Relaxed structures: CdHg2Se3

Films of CdHg2Se3 with (11-20) faces were cut to different thicknesses. Each has the bulk's composition, and bare surfaces. Indices refer to the conventional cell of the ordered crystal (P3m1). On the cubic axes of the simpler crystal in which Cd and Hg aren't told apart, (11-20) is of the type {110}. The in-plane lattice was held at the bulk's, and all atoms relaxed.

The (11-20) surface of CdHg2Se3 (P3m1), 4.3 Å film, relaxed in PBEsol (VASP):
12
Lattice="10.6005 0 0 0 7.5099 0 0 0 15.1683" pbc="T T F"
Se 4.546 1.074 6.27
Se 8.085 3.549 6.264
Se 0.994 6.108 6.291
Hg 6.952 1.392 7.236
Cd 10.467 3.968 7.231
Hg 3.408 6.438 7.24
Cd 10.467 0.213 7.938
Hg 3.408 2.683 7.928
Hg 6.952 5.147 7.932
Se 0.994 2.353 8.878
Se 4.546 4.829 8.898
Se 8.085 7.304 8.905

The (11-20) surface of CdHg2Se3 (P3m1), 6.5 Å film, relaxed in PBEsol (VASP):
18
Lattice="10.6005 0 0 0 7.5099 0 0 0 17.3365" pbc="T T F"
Se 4.405 1.23 6.318
Se 7.981 3.757 6.307
Se 0.859 6.25 6.358
Hg 6.906 1.485 6.943
Cd 10.478 3.945 6.969
Hg 3.361 6.452 6.985
Se 1.006 2.333 8.668
Hg 3.742 2.263 8.668
Hg 7.303 4.747 8.668
Se 4.572 4.838 8.668
Cd 0.108 7.321 8.668
Se 8.043 7.361 8.668
Hg 6.906 1.485 10.393
Cd 10.478 3.945 10.368
Hg 3.361 6.452 10.351
Se 4.405 1.23 11.019
Se 7.981 3.757 11.029
Se 0.859 6.25 10.978

The (11-20) surface of CdHg2Se3 (P3m1), 8.7 Å film, relaxed in PBEsol (VASP):
24
Lattice="10.6005 0 0 0 7.5099 0 0 0 19.5048" pbc="T T F"
Se 8.001 3.644 6.239
Se 4.494 1.145 6.273
Se 0.883 6.22 6.322
Cd 10.415 4.003 7.127
Hg 3.329 6.484 7.149
Hg 6.936 1.444 7.159
Hg 3.599 2.518 8.281
Hg 7.089 4.987 8.262
Cd 0.055 7.42 8.485
Se 0.966 2.393 8.793
Se 4.5 4.925 8.863
Se 8.034 7.385 8.895
Se 4.5 1.17 10.642
Se 8.034 3.63 10.609
Se 0.966 6.148 10.712
Cd 0.055 3.665 11.02
Hg 7.089 1.232 11.242
Hg 3.599 6.273 11.224
Hg 6.936 5.199 12.346
Cd 10.415 0.248 12.378
Hg 3.329 2.729 12.356
Se 0.883 2.465 13.183
Se 4.494 4.9 13.232
Se 8.001 7.399 13.265
